Relaxed structures: SrS

In SrS, a fraction x of the Sr atoms was replaced by Ca. Every composition used one cell of 8 atoms with 4 of these sites, and the atoms and the lattice relaxed.

Sr3CaS4 (Pm-3m), relaxed in PBE (GPAW):
{"group": "Pm-3m", "cell": {"a": 5.987}, "sites": [["Ca", "1a", 0, 0, 0], ["S", "1b", 0.5, 0.5, 0.5], ["S", "3d", 0, 0, 0.5], ["Sr", "3c", 0, 0.5, 0.5]]}

SrCaS2 (P4/mmm), relaxed in PBEsol (Quantum ESPRESSO):
{"group": "P4/mmm", "cell": {"a": 4.113, "c": 5.813}, "sites": [["Ca", "1a", 0, 0, 0], ["S", "1b", 0, 0, 0.5], ["S", "1c", 0.5, 0.5, 0], ["Sr", "1d", 0.5, 0.5, 0.5]]}

SrCaS2 (P4/mmm), relaxed in PBE (GPAW):
{"group": "P4/mmm", "cell": {"a": 4.176, "c": 5.902}, "sites": [["Ca", "1a", 0, 0, 0], ["S", "1b", 0, 0, 0.5], ["S", "1c", 0.5, 0.5, 0], ["Sr", "1d", 0.5, 0.5, 0.5]]}

SrCa3S4 (Pm-3m), relaxed in PBEsol (Quantum ESPRESSO):
{"group": "Pm-3m", "cell": {"a": 5.727}, "sites": [["Ca", "3d", 0, 0, 0.5], ["S", "1a", 0, 0, 0], ["S", "3c", 0, 0.5, 0.5], ["Sr", "1b", 0.5, 0.5, 0.5]]}

SrCa3S4 (Pm-3m), relaxed in PBE (GPAW):
{"group": "Pm-3m", "cell": {"a": 5.815}, "sites": [["Ca", "3d", 0, 0, 0.5], ["S", "1a", 0, 0, 0], ["S", "3c", 0, 0.5, 0.5], ["Sr", "1b", 0.5, 0.5, 0.5]]}

CaS (Fm-3m), relaxed in PBEsol (Quantum ESPRESSO):
{"group": "Fm-3m", "cell": {"a": 5.632}, "sites": [["Ca", "4a", 0, 0, 0], ["S", "4b", 0, 0, 0.5]]}
